Cs2ZnPbCl6 (Fm-3m)

This crystal was derived from Cs2MgPbCl6 (Fm-3m) by replacing Mg by Zn.

Structure relaxed by HSE06 in the program VASP. Relaxed separately: r2SCAN (VASP) and the machine-learned potential PET-MAD-S 1.6.

Computing times, on virtual CPUs of a shared Intel Xeon server
Method | k-points | One run
HSE06 (VASP) | 3×3×3 | 4.9 min on 8 CPUs
r2SCAN (VASP) | 4×4×4 | 4.2 min on 2 CPUs
r2SCAN50 (VASP) | 2×2×2 | 2.6 min on 6 CPUs
PET-MAD-S 1.6 | n/a | under 1 s on 1 CPU
One run is the wall time to compute the 10-atom cell from scratch, at fixed geometry with those k-points, plus any analysis of its bands, orbitals and charges, which differs between methods. Semilocal runs correct the energies, forces and stresses of HSE06 (VASP) and r2SCAN50 (VASP) for a coarse k-mesh, and a single run's time leaves them out.

Spin-orbit coupling is left out of the properties listed below, though the crystal holds Pb.

The crystal is cubic (Fm-3m). Its primitive cell in POSCAR format:
Cs2ZnPbCl6
1.0
0 5.3453 5.3453
5.3453 0 5.3453
5.3453 5.3453 0
Zn Cl Cs Pb
1 6 2 1
Direct
0.5 0.5 0.5
0.7327 0.2673 0.2673
0.2673 0.7327 0.7327
0.2673 0.7327 0.2673
0.7327 0.2673 0.7327
0.2673 0.2673 0.7327
0.7327 0.7327 0.2673
0.25 0.25 0.25
0.75 0.75 0.75
0 0 0

At 0 K, PBEsol in the program VASP finds no imaginary vibration at the zone centre, though PET-MAD-S 1.6 finds a vibration that is very soft or unstable.

Property | Method and value
Band gap (eV) | HSE06 gives 3.56, r2SCAN gives 3.01
Formation energy (eV/atom) | HSE06 gives −1.596, r2SCAN gives −1.756, PET-MAD-S 1.6 gives −1.788
Volume per atom (Å³) | HSE06 gives 30.55, r2SCAN gives 30.00, PET-MAD-S 1.6 gives 30.10
Bulk modulus (GPa) | PET-MAD-S 1.6 gives 32
Harmonic-mean electron mass (m_e) | r2SCAN gives 0.349

In HSE06 the gap is indirect. r2SCAN50 typically makes a semiconductor's gap 2.2 eV too wide. The hybrid r2SCAN50 in the program VASP disagrees on the band gap, giving 6.20 eV.